Monoclinic MgCdSe2O8 from first principles

This crystal was derived from ZnSeO4 (Cmcm) by replacing Zn by Mg, then replacing 50% of the Mg by Cd in an ordered pattern.

The geometry is from PBE (GPAW, 800 eV cutoff) under symmetry constraints. Single-point runs followed with the hybrid HSE06 (VASP) and rSCAN (VASP). Values from the machine-learned potential MACE-MPA-0 follow a separate relaxation.

Computing times, on virtual CPUs of a shared server
Method | k-points | One run
PBE (GPAW) | 6×6×4 | 3.1 min on 8 CPUs
rSCAN (VASP) | 6×6×4 | not given
HSE06 (VASP) | 3×3×2 | not given
MACE-MPA-0 | n/a | under 1 s on 1 CPU
One run is the wall time to compute the 12-atom cell from scratch, at fixed geometry with those k-points, plus any analysis of its bands, orbitals and charges, which differs between methods.

data_MgCdSe2O8
_symmetry_space_group_name_H-M 'C2/m'
_symmetry_Int_Tables_number 12
_cell_length_a 8.507
_cell_length_b 5.581
_cell_length_c 7.032
_cell_angle_alpha 90
_cell_angle_beta 90.26
_cell_angle_gamma 90
loop_
_atom_site_label
_atom_site_fract_x
_atom_site_fract_y
_atom_site_fract_z
O1 0.4689 0.2453 0.2718
O2 0.2624 0 0.0524
O3 0.2357 0 0.4493
Cd1 0 0 0
Mg1 0 0 0.5
Se1 0.3518 0 0.2627

Mg has 6 O at 2.04 to 2.16 Å; Cd has 6 O at 2.26 to 2.40 Å; Se has 4 O at 1.65 to 1.69 Å.

At 0 K, MACE-MPA-0 finds no imaginary vibration in a supercell of 48 atoms. Its PBE energy of mixing from MgSeO4 and CdSeO4 in the Cmcm structure is −4 meV/atom.

Band gap (eV): PBE gives 2.31, HSE06 gives 4.15, rSCAN gives 2.84
Formation energy (eV/atom): PBE gives −1.111, MACE-MPA-0 gives −1.309
Volume per atom (Å³): PBE gives 13.91, MACE-MPA-0 gives 14.02
Bulk modulus (GPa): MACE-MPA-0 gives 53

In PBE the gap is indirect; the valence edge is mainly O p; the conduction edge is mainly O s, O p and Cd s.